Relaxed structures: TiNi2

A uniaxial stress strained TiNi2 along [010]. Positive strain is tensile. Indices refer to the conventional cell of the ordered crystal (Cmcm). On the hexagonal axes of the simpler crystal in which Ni and Ti aren't told apart, [010] is of the type <10-10>. The atoms and the rest of the lattice relaxed, so that the only stress is the imposed one.

TiNi2 (Cmcm), -1% uniaxial strain along [010], relaxed in r2SCAN:
{"group": "Cmcm", "cell": {"a": 7.771, "b": 4.414, "c": 4.223}, "sites": [["Ni", "8g", 0.1704, 0.3154, 0.25], ["Ti", "4c", 0, 0.2219, 0.75]]}

TiNi2 (Cmcm), -1% uniaxial strain along [010], relaxed in PBEsol:
{"group": "Cmcm", "cell": {"a": 7.738, "b": 4.39, "c": 4.208}, "sites": [["Ni", "8g", 0.1702, 0.315, 0.25], ["Ti", "4c", 0, 0.221, 0.75]]}

TiNi2 (Cmcm), -1% uniaxial strain along [010], relaxed in r2SCAN+rVV10:
{"group": "Cmcm", "cell": {"a": 7.748, "b": 4.399, "c": 4.209}, "sites": [["Ni", "8g", 0.1705, 0.3156, 0.25], ["Ti", "4c", 0, 0.2212, 0.75]]}

TiNi2 (Cmcm), +1% uniaxial strain along [010], relaxed in r2SCAN:
{"group": "Cmcm", "cell": {"a": 7.718, "b": 4.503, "c": 4.192}, "sites": [["Ni", "8g", 0.1718, 0.3225, 0.75], ["Ti", "4c", 0, 0.22, 0.25]]}

TiNi2 (Cmcm), +1% uniaxial strain along [010], relaxed in PBEsol:
{"group": "Cmcm", "cell": {"a": 7.688, "b": 4.478, "c": 4.178}, "sites": [["Ni", "8g", 0.1715, 0.3217, 0.75], ["Ti", "4c", 0, 0.2192, 0.25]]}

TiNi2 (Cmcm), +1% uniaxial strain along [010], relaxed in r2SCAN+rVV10:
{"group": "Cmcm", "cell": {"a": 7.695, "b": 4.488, "c": 4.179}, "sites": [["Ni", "8g", 0.1719, 0.3226, 0.75], ["Ti", "4c", 0, 0.2193, 0.25]]}

TiNi2 (Cmcm), +1% uniaxial strain along [010], relaxed in HSE06:
{"group": "Cmcm", "cell": {"a": 7.829, "b": 4.354, "c": 4.268}, "sites": [["Ni", "8g", 0.1647, 0.2894, 0.25], ["Ti", "4c", 0, 0.235, 0.75]]}

TiNi2 (Cmcm), +2% uniaxial strain along [010], relaxed in r2SCAN:
{"group": "Cmcm", "cell": {"a": 7.695, "b": 4.548, "c": 4.177}, "sites": [["Ni", "8g", 0.1725, 0.3257, 0.75], ["Ti", "4c", 0, 0.2194, 0.25]]}

TiNi2 (Cmcm), +2% uniaxial strain along [010], relaxed in PBEsol:
{"group": "Cmcm", "cell": {"a": 7.666, "b": 4.523, "c": 4.162}, "sites": [["Ni", "8g", 0.1721, 0.3247, 0.75], ["Ti", "4c", 0, 0.2187, 0.25]]}

TiNi2 (Cmcm), +2% uniaxial strain along [010], relaxed in r2SCAN+rVV10:
{"group": "Cmcm", "cell": {"a": 7.672, "b": 4.532, "c": 4.164}, "sites": [["Ni", "8g", 0.1725, 0.3257, 0.75], ["Ti", "4c", 0, 0.2187, 0.25]]}

TiNi2 (Cmcm), +2% uniaxial strain along [010], relaxed in HSE06:
{"group": "Cmcm", "cell": {"a": 7.783, "b": 4.397, "c": 4.254}, "sites": [["Ni", "8g", 0.1658, 0.2975, 0.25], ["Ti", "4c", 0, 0.2318, 0.75]]}

TiNi2 (Cmcm), +2% uniaxial strain along [010], relaxed in HISS (doubtful):
{"group": "Cmcm", "cell": {"a": 7.827, "b": 4.348, "c": 4.248}, "sites": [["Ni", "8g", 0.163, 0.276, 0.25], ["Ti", "4c", 0, 0.2409, 0.75]]}

TiNi2 (Cmcm), +2% uniaxial strain along [010], other dimensions held, relaxed in r2SCAN:
{"group": "Cmcm", "cell": {"a": 7.744, "b": 4.548, "c": 4.208}, "sites": [["Ni", "8g", 0.1721, 0.3239, 0.75], ["Ti", "4c", 0, 0.2209, 0.25]]}

TiNi2 (Cmcm), +2% uniaxial strain along [010], other dimensions held, relaxed in PBEsol:
{"group": "Cmcm", "cell": {"a": 7.711, "b": 4.523, "c": 4.193}, "sites": [["Ni", "8g", 0.1718, 0.3231, 0.75], ["Ti", "4c", 0, 0.22, 0.25]]}

TiNi2 (Cmcm), +2% uniaxial strain along [010], other dimensions held, relaxed in r2SCAN+rVV10:
{"group": "Cmcm", "cell": {"a": 7.72, "b": 4.532, "c": 4.194}, "sites": [["Ni", "8g", 0.1722, 0.3239, 0.75], ["Ti", "4c", 0, 0.2201, 0.25]]}

TiNi2 (Cmcm), +2% uniaxial strain along [010], other dimensions held, relaxed in HSE06:
{"group": "Cmcm", "cell": {"a": 7.878, "b": 4.397, "c": 4.28}, "sites": [["Ni", "8g", 0.1645, 0.2906, 0.25], ["Ti", "4c", 0, 0.2353, 0.75]]}
